Tetragonal Sc3Au4 from first principles

Sc3Au4 was derived from Sc3Cu4 (I4/mmm) by replacing Cu by Au.

r2SCAN: meta-GGA DFT (our DFT code), gave the structure
HSE06: hybrid DFT (our DFT code), relaxed for itself
PBEsol: plane-wave DFT (our DFT code), relaxed for itself
MACE-MPA-0: machine-learned potential, relaxed for itself

Computing times, on virtual CPUs of a shared AMD EPYC server
Method | k-points | One run
r2SCAN (our DFT code) | 12×12×12 | 2.4 min on 1 CPU
PBEsol (our DFT code) | 12×12×12 | 77 s on 1 CPU
MS-PBEl (VASP) | 12×12×12 | not given
r2SCAN (our DFT code, second run) | 12×12×12 | 76 s on 1 CPU
HSE06 (our DFT code) | 10×10×10 | 42 s on 16 CPUs
HSE03 (our DFT code) | 10×10×10 | 39 s on 16 CPUs
MACE-MPA-0 | n/a | under 1 s on 1 CPU
One run is the wall time to compute the 7-atom cell from scratch, at fixed geometry with those k-points, plus any analysis of its bands, orbitals and charges, which differs between methods.

HSE06 tends to make a metal's bands too wide and its moments too large, so a GGA is often nearer to measurement. The density of states is a broadened average over interpolated bands, and can be 20% or more from the value at the Fermi level itself.

data_Sc3Au4
_symmetry_space_group_name_H-M 'I4/mmm'
_symmetry_Int_Tables_number 139
_cell_length_a 3.583
_cell_length_b 3.583
_cell_length_c 21.177
_cell_angle_alpha 90
_cell_angle_beta 90
_cell_angle_gamma 90
loop_
_atom_site_label
_atom_site_fract_x
_atom_site_fract_y
_atom_site_fract_z
Sc1 0 0 0
Sc2 0 0 0.3006
Au1 0 0 0.1442
Au2 0 0 0.4336

At 0 K, PBEsol finds no imaginary vibration at the zone centre.

Property | r2SCAN | HSE06 | PBEsol | MACE-MPA-0
Formation energy (eV/atom) | −0.775 | −0.752 | −0.734 | −0.721
Volume per atom (Å³) | 19.42 | 19.48 | 18.84 | 19.75
Bulk modulus (GPa) | 105 | n/a | 110 | 94
Density of states at E_F (states/eV per atom) | 0.79 | 0.55 | 0.89 | n/a
Shear modulus (GPa) | 42 | n/a | 45 | 42
Debye temperature from elasticity (K) | 241 | n/a | 246 | 239
Highest phonon at Γ (cm⁻¹) | n/a | n/a | 233 | 205

It has no band gap in r2SCAN, and the states at the Fermi level are mainly Sc d. It has none in HSE06 or HSE03 either.